Relaxed structures: HfZrO4

One point defect at a time was put into HfZrO4: O vacancy (site 2 of 4); Zr-on-Hf antisite. The perfect cell has 24 atoms. Its lattice was held, and the atoms relaxed.

A neutral O vacancy (site 2 of 4) in HfZrO4 (Pc), 24-atom cell, relaxed in PBEsol:
23
Lattice="-5.0559 -5.0338 0.0005 5.0559 -5.0338 -0.0005 -0.0129 5.0338 5.2421" pbc="T T T"
Zr 1.265 -6.365 0.162
Zr 1.238 -1.344 0.151
O -0.584 -5.336 0.73
O -2.585 -2.744 1.224
O 2.479 -2.737 1.221
O -0.074 -7.754 1.368
O -0.066 -2.633 1.399
O 1.935 -0.394 1.933
O 1.909 -5.406 1.962
Hf -1.295 -6.388 2.436
Hf -1.342 -1.349 2.463
Zr 1.191 1.306 2.747
Zr 1.209 -3.673 2.785
O -0.64 0.344 3.293
O -0.597 -4.717 3.391
O -2.576 -2.346 3.829
O 2.479 -2.319 3.827
O -0.063 -2.316 4.025
O -0.062 2.705 4.006
O 1.916 0.373 4.548
O -3.132 0.377 4.565
Hf -1.314 -3.679 5.067
Hf -1.318 1.372 5.065

A neutral Zr-on-Hf antisite in HfZrO4 (Pc), 24-atom cell, relaxed in PBEsol:
24
Lattice="-5.0559 -5.0338 0.0005 5.0559 -5.0338 -0.0005 -0.0129 5.0338 5.2421" pbc="T T T"
Zr 1.223 -6.376 0.162
Zr 1.227 -1.343 0.16
O -0.618 -5.383 0.703
O -0.606 -0.344 0.702
O -2.578 -2.72 1.213
O 2.482 -2.717 1.218
O -0.06 -7.747 1.395
O -0.056 -2.718 1.387
O 1.911 -5.401 1.938
O 1.918 -0.369 1.942
Hf -1.308 -6.382 2.446
Zr -1.303 -1.344 2.451
Zr 1.217 -3.69 2.784
Zr 1.221 1.345 2.781
O -0.621 -4.683 3.325
O -0.612 0.357 3.329
O -2.583 -2.324 3.843
O 2.477 -2.319 3.838
O -0.06 -2.328 4.02
O -0.064 2.719 4.013
O -3.133 0.362 4.557
O 1.916 0.365 4.562
Hf -1.316 -3.684 5.068
Hf -1.313 1.355 5.069
